Relaxed structures: HfWRuC

In HfWRuC, one W atom in 8 was replaced by Cr, Mo or Re. All runs used one cell of 32 atoms, in which the atoms and the lattice relaxed.

HfWRuC (P-6m2), relaxed in HSE06:
{"group": "P-6m2", "cell": {"a": 3.046, "c": 13.595}, "sites": [["C", "2g", 0, 0, 0.2412], ["Hf", "2i", "2/3", "1/3", 0.3441], ["Ru", "1d", "1/3", "2/3", 0.5], ["Ru", "1e", "2/3", "1/3", 0], ["W", "2h", "1/3", "2/3", 0.1547]]}

HfWRuC (P-6m2), relaxed in HSE12s:
{"group": "P-6m2", "cell": {"a": 3.043, "c": 13.558}, "sites": [["C", "2g", 0, 0, 0.2409], ["Hf", "2h", "1/3", "2/3", 0.3441], ["Ru", "1c", "1/3", "2/3", 0], ["Ru", "1f", "2/3", "1/3", 0.5], ["W", "2i", "2/3", "1/3", 0.1545]]}

Cr substituting for W in HfWRuC (P-6m2), 1 in 8, relaxed in r2SCAN:
{"group": "P3m1", "cell": {"a": 6.092, "c": 13.604}, "sites": [["C", "1b", "1/3", "2/3", 0.2412], ["C", "1b", "1/3", "2/3", 0.7595], ["C", "3d", 0.3295, 0.1648, 0.7611], ["C", "3d", 0.3339, 0.167, 0.2412], ["Cr", "1a", 0, 0, 0.8356], ["Hf", "1c", "2/3", "1/3", 0.3435], ["Hf", "1c", "2/3", "1/3", 0.6573], ["Hf", "3d", 0.1663, 0.3327, 0.6572], ["Hf", "3d", 0.1667, 0.3334, 0.3443], ["Ru", "1a", 0, 0, 0.5004], ["Ru", "1c", "2/3", "1/3", 0.999], ["Ru", "3d", 0.1608, 0.3215, 0.9984], ["Ru", "3d", 0.5008, 0.0016, 0.5005], ["W", "1a", 0, 0, 0.1549], ["W", "3d", 0.0013, 0.5006, 0.1534], ["W", "3d", 0.5005, 0.0009, 0.8467]]}

Cr substituting for W in HfWRuC (P-6m2), 1 in 8, relaxed in PBEsol:
{"group": "P3m1", "cell": {"a": 6.05, "c": 13.563}, "sites": [["C", "1b", "1/3", "2/3", 0.2414], ["C", "1b", "1/3", "2/3", 0.7592], ["C", "3d", 0.3288, 0.1644, 0.761], ["C", "3d", 0.3339, 0.167, 0.2414], ["Cr", "1a", 0, 0, 0.8357], ["Hf", "1c", "2/3", "1/3", 0.3431], ["Hf", "1c", "2/3", "1/3", 0.6582], ["Hf", "3d", 0.1663, 0.3327, 0.6574], ["Hf", "3d", 0.1667, 0.3334, 0.344], ["Ru", "1a", 0, 0, 0.5003], ["Ru", "1c", "2/3", "1/3", 0.9991], ["Ru", "3d", 0.1609, 0.3218, 0.9983], ["Ru", "3d", 0.5012, 0.0023, 0.5005], ["W", "1a", 0, 0, 0.1548], ["W", "3d", 0.0012, 0.5006, 0.1535], ["W", "3d", 0.5003, 0.0006, 0.8466]]}

Cr substituting for W in HfWRuC (P-6m2), 1 in 8, relaxed in HSE06:
{"group": "P3m1", "cell": {"a": 6.073, "c": 13.553}, "sites": [["C", "1b", "1/3", "2/3", 0.2405], ["C", "1b", "1/3", "2/3", 0.76], ["C", "3d", 0.3287, 0.1643, 0.7619], ["C", "3d", 0.3337, 0.1669, 0.2406], ["Cr", "1a", 0, 0, 0.8345], ["Hf", "1c", "2/3", "1/3", 0.3427], ["Hf", "1c", "2/3", "1/3", 0.6588], ["Hf", "3d", 0.1664, 0.3328, 0.6572], ["Hf", "3d", 0.1667, 0.3334, 0.3442], ["Ru", "1a", 0, 0, 0.5001], ["Ru", "1c", "2/3", "1/3", 0.9987], ["Ru", "3d", 0.1603, 0.3207, 0.9986], ["Ru", "3d", 0.5024, 0.0049, 0.5006], ["W", "1a", 0, 0, 0.1546], ["W", "3d", 0.0016, 0.5008, 0.1529], ["W", "3d", 0.5003, 0.0006, 0.8474]]}

Cr substituting for W in HfWRuC (P-6m2), 1 in 8, relaxed in HSE12s:
{"group": "P3m1", "cell": {"a": 6.071, "c": 13.508}, "sites": [["C", "1b", "1/3", "2/3", 0.2403], ["C", "1b", "1/3", "2/3", 0.7605], ["C", "3d", 0.3307, 0.1654, 0.7621], ["C", "3d", 0.3338, 0.1669, 0.2401], ["Cr", "1a", 0, 0, 0.8343], ["Hf", "1c", "2/3", "1/3", 0.3421], ["Hf", "1c", "2/3", "1/3", 0.6581], ["Hf", "3d", 0.1665, 0.333, 0.6577], ["Hf", "3d", 0.1666, 0.3333, 0.3442], ["Ru", "1a", 0, 0, 0.4996], ["Ru", "1c", "2/3", "1/3", 0.9984], ["Ru", "3d", 0.1596, 0.3192, 0.999], ["Ru", "3d", 0.5031, 0.0062, 0.5007], ["W", "1a", 0, 0, 0.1547], ["W", "3d", 0.0023, 0.5012, 0.1525], ["W", "3d", 0.5004, 0.0007, 0.8476]]}

Mo substituting for W in HfWRuC (P-6m2), 1 in 8, relaxed in r2SCAN:
{"group": "P3m1", "cell": {"a": 6.111, "c": 13.642}, "sites": [["C", "1b", "1/3", "2/3", 0.2418], ["C", "1b", "1/3", "2/3", 0.7585], ["C", "3d", 0.3334, 0.1667, 0.2417], ["C", "3d", 0.3354, 0.1677, 0.758], ["Hf", "1c", "2/3", "1/3", 0.3445], ["Hf", "1c", "2/3", "1/3", 0.6547], ["Hf", "3d", 0.1665, 0.333, 0.6561], ["Hf", "3d", 0.1666, 0.3333, 0.3443], ["Mo", "1a", 0, 0, 0.8439], ["Ru", "1a", 0, 0, 0.5001], ["Ru", "1c", "2/3", "1/3", 0.9996], ["Ru", "3d", 0.0013, 0.5006, 0.5], ["Ru", "3d", 0.1672, 0.3343, 0.0006], ["W", "1a", 0, 0, 0.1548], ["W", "3d", 0.0003, 0.5002, 0.155], ["W", "3d", 0.5005, 0.0009, 0.845]]}

Mo substituting for W in HfWRuC (P-6m2), 1 in 8, relaxed in PBEsol:
{"group": "P3m1", "cell": {"a": 6.069, "c": 13.597}, "sites": [["C", "1b", "1/3", "2/3", 0.242], ["C", "1b", "1/3", "2/3", 0.7584], ["C", "3d", 0.3334, 0.1667, 0.2419], ["C", "3d", 0.3349, 0.1675, 0.758], ["Hf", "1c", "2/3", "1/3", 0.344], ["Hf", "1c", "2/3", "1/3", 0.6555], ["Hf", "3d", 0.1666, 0.3331, 0.6564], ["Hf", "3d", 0.1667, 0.3333, 0.3439], ["Mo", "1a", 0, 0, 0.8435], ["Ru", "1a", 0, 0, 0.5001], ["Ru", "1c", "2/3", "1/3", 0.9996], ["Ru", "3d", 0.1665, 0.3331, 0.0004], ["Ru", "3d", 0.5001, 0.0002, 0.5], ["W", "1a", 0, 0, 0.1549], ["W", "3d", 0.0004, 0.5002, 0.1549], ["W", "3d", 0.5003, 0.0006, 0.8452]]}

Mo substituting for W in HfWRuC (P-6m2), 1 in 8, relaxed in HSE06:
{"group": "P3m1", "cell": {"a": 6.092, "c": 13.592}, "sites": [["C", "1b", "1/3", "2/3", 0.2412], ["C", "1b", "1/3", "2/3", 0.7591], ["C", "3d", 0.3334, 0.1667, 0.2411], ["C", "3d", 0.3351, 0.1675, 0.7587], ["Hf", "1c", "2/3", "1/3", 0.3444], ["Hf", "1c", "2/3", "1/3", 0.6551], ["Hf", "3d", 0.1665, 0.333, 0.6563], ["Hf", "3d", 0.1666, 0.3333, 0.344], ["Mo", "1a", 0, 0, 0.8436], ["Ru", "1a", 0, 0, 0.5001], ["Ru", "1c", "2/3", "1/3", 0.9995], ["Ru", "3d", 0.0018, 0.5009, 0.5], ["Ru", "3d", 0.1667, 0.3334, 0.0006], ["W", "1a", 0, 0, 0.1545], ["W", "3d", 0.0004, 0.5002, 0.1546], ["W", "3d", 0.5004, 0.0008, 0.8455]]}

Mo substituting for W in HfWRuC (P-6m2), 1 in 8, relaxed in HSE12s:
{"group": "P3m1", "cell": {"a": 6.087, "c": 13.552}, "sites": [["C", "1b", "1/3", "2/3", 0.2408], ["C", "1b", "1/3", "2/3", 0.7595], ["C", "3d", 0.3335, 0.1667, 0.2408], ["C", "3d", 0.3351, 0.1675, 0.7591], ["Hf", "1c", "2/3", "1/3", 0.3444], ["Hf", "1c", "2/3", "1/3", 0.6551], ["Hf", "3d", 0.1665, 0.333, 0.6564], ["Hf", "3d", 0.1666, 0.3333, 0.3439], ["Mo", "1a", 0, 0, 0.8438], ["Ru", "1a", 0, 0, 0.5001], ["Ru", "1c", "2/3", "1/3", 0.9995], ["Ru", "3d", 0.0025, 0.5013, 0.5], ["Ru", "3d", 0.1666, 0.3333, 0.0006], ["W", "1a", 0, 0, 0.1542], ["W", "3d", 0.0005, 0.5002, 0.1543], ["W", "3d", 0.5004, 0.0008, 0.8458]]}

Re substituting for W in HfWRuC (P-6m2), 1 in 8, relaxed in r2SCAN:
{"group": "P3m1", "cell": {"a": 6.104, "c": 13.636}, "sites": [["C", "1b", "1/3", "2/3", 0.2416], ["C", "1b", "1/3", "2/3", 0.7585], ["C", "3d", 0.3335, 0.1668, 0.2418], ["C", "3d", 0.3355, 0.1678, 0.7583], ["Hf", "1c", "2/3", "1/3", 0.344], ["Hf", "1c", "2/3", "1/3", 0.6565], ["Hf", "3d", 0.1665, 0.333, 0.6561], ["Hf", "3d", 0.1667, 0.3334, 0.3444], ["Re", "1a", 0, 0, 0.8399], ["Ru", "1a", 0, 0, 0.5004], ["Ru", "1c", "2/3", "1/3", 0.9993], ["Ru", "3d", 0.1638, 0.3275, 0.0002], ["Ru", "3d", 0.5, 0.0001, 0.5002], ["W", "1a", 0, 0, 0.1555], ["W", "3d", 0.0007, 0.5004, 0.1544], ["W", "3d", 0.5001, 0.0002, 0.846]]}

Re substituting for W in HfWRuC (P-6m2), 1 in 8, relaxed in PBEsol:
{"group": "P3m1", "cell": {"a": 6.063, "c": 13.593}, "sites": [["C", "1b", "1/3", "2/3", 0.2418], ["C", "1b", "1/3", "2/3", 0.7582], ["C", "3d", 0.3336, 0.1668, 0.242], ["C", "3d", 0.3351, 0.1675, 0.7582], ["Hf", "1c", "2/3", "1/3", 0.3436], ["Hf", "1c", "2/3", "1/3", 0.657], ["Hf", "3d", 0.1665, 0.333, 0.6565], ["Hf", "3d", 0.1667, 0.3334, 0.344], ["Re", "1a", 0, 0, 0.8402], ["Ru", "1a", 0, 0, 0.5003], ["Ru", "1c", "2/3", "1/3", 0.9995], ["Ru", "3d", 0.1639, 0.3278, 0], ["Ru", "3d", 0.5002, 0.0005, 0.5003], ["W", "1a", 0, 0, 0.1554], ["W", "3d", 0, 0.5, 0.8458], ["W", "3d", 0.0005, 0.5003, 0.1545]]}

Re substituting for W in HfWRuC (P-6m2), 1 in 8, relaxed in HSE06:
{"group": "P3m1", "cell": {"a": 6.087, "c": 13.583}, "sites": [["C", "1b", "1/3", "2/3", 0.241], ["C", "1b", "1/3", "2/3", 0.7591], ["C", "3d", 0.3336, 0.1668, 0.2412], ["C", "3d", 0.336, 0.168, 0.7589], ["Hf", "1c", "2/3", "1/3", 0.3436], ["Hf", "1c", "2/3", "1/3", 0.6569], ["Hf", "3d", 0.1664, 0.3328, 0.6564], ["Hf", "3d", 0.1667, 0.3334, 0.3441], ["Re", "1a", 0, 0, 0.8395], ["Ru", "1a", 0, 0, 0.5004], ["Ru", "1c", "2/3", "1/3", 0.9992], ["Ru", "3d", 0.0004, 0.5002, 0.5002], ["Ru", "3d", 0.1634, 0.3267, 0.0004], ["W", "1a", 0, 0, 0.1553], ["W", "3d", 0.001, 0.5005, 0.154], ["W", "3d", 0.5001, 0.0002, 0.8465]]}

Re substituting for W in HfWRuC (P-6m2), 1 in 8, relaxed in HSE12s:
{"group": "P3m1", "cell": {"a": 6.08, "c": 13.545}, "sites": [["C", "1b", "1/3", "2/3", 0.2406], ["C", "1b", "1/3", "2/3", 0.7595], ["C", "3d", 0.3337, 0.1668, 0.2408], ["C", "3d", 0.3363, 0.1682, 0.7592], ["Hf", "1c", "2/3", "1/3", 0.3436], ["Hf", "1c", "2/3", "1/3", 0.6569], ["Hf", "3d", 0.1664, 0.3328, 0.6565], ["Hf", "3d", 0.1667, 0.3334, 0.3441], ["Re", "1a", 0, 0, 0.8391], ["Ru", "1a", 0, 0, 0.5003], ["Ru", "1c", "2/3", "1/3", 0.9992], ["Ru", "3d", 0.0007, 0.5003, 0.5002], ["Ru", "3d", 0.1629, 0.3258, 0.0005], ["W", "1a", 0, 0, 0.1552], ["W", "3d", 0.0011, 0.5006, 0.1537], ["W", "3d", 0.5002, 0.0003, 0.8468]]}
